Crystal record: CsNiAs2Te7 (C2)

CsNiAs2Te7 was built from CsVAs2Te7 (C2; itself made from CsVP2S7 by substitution) by replacing V by Ni.

Method
PBE: plane-wave DFT, gave the structure
MACE-MPA-0: machine-learned potential, relaxed for itself
r2SCAN: meta-GGA DFT, at the PBE geometry

Computing times, on virtual CPUs of a shared Intel Xeon (Granite Rapids) server
Method | k-points | One run
PBE | 4×4×4 | 2.1 min on 2 CPUs
r2SCAN | 4×4×4 | 4 min on 1 CPU
MACE-MPA-0 | n/a | under 1 s on 1 CPU
One run is the wall time to compute the 11-atom cell from scratch, at fixed geometry with those k-points, plus any analysis of its bands, orbitals and charges, which differs between methods.

An atom moved by 1.9 Å as the cell relaxed, so its bonds may not be those that it was built with. The density of states is a broadened average over interpolated bands, and can be 20% or more from the value at the Fermi level itself. The properties listed below are for a state with no moment on Ni.

Structure
Monoclinic, C2 (No. 5), with a = 11.030 Å, b = 10.071 Å, c = 7.363 Å, β = 103.5°
Ni 2b (0, 0.5097, 1/2)
As 4c (0.3147, 0.3734, 0.446)
Te 4c (0.1297, 0.5139, 0.240), 4c (0.1511, 0.3284, 0.668), 4c (0.3436, 0.1573, 0.254), 2b (0, 0.0981, 1/2)
Cs 2a (0, 0.9584, 0)

Properties
Property | PBE | MACE-MPA-0 | r2SCAN
Formation energy (eV/atom) | −0.116 | −0.164 | n/a
Volume per atom (Å³) | 36.15 | 35.56 | n/a
Bulk modulus (GPa) | n/a | 14 | n/a
Density of states within 0.4 eV of E_F (states/eV per atom) | 0.50 | n/a | 0.45

It has no band gap in PBE, and the states at the Fermi level are mainly Te p.

Stability
At 0 K, MACE-MPA-0 finds no imaginary vibration at the zone centre.